Relaxed structures: Co2FeSi

In Co2FeSi, every Si atom was replaced by Al or Ge. Each began in the structure of Co2FeSi, and the atoms and the lattice relaxed within its symmetry.

Co2FeAl (Fm-3m), spin-polarized, relaxed in PBE (VASP):
{"group": "Fm-3m", "cell": {"a": 5.698}, "sites": [["Al", "4b", 0, 0, 0.5], ["Co", "8c", 0.25, 0.25, 0.25], ["Fe", "4a", 0, 0, 0]]}

Co2FeAl (Fm-3m), held on the lattice of Co2FeSi, spin-polarized, relaxed in PBE (VASP):
{"group": "Fm-3m", "cell": {"a": 5.621}, "sites": [["Al", "4b", 0, 0, 0.5], ["Co", "8c", 0.25, 0.25, 0.25], ["Fe", "4a", 0, 0, 0]]}
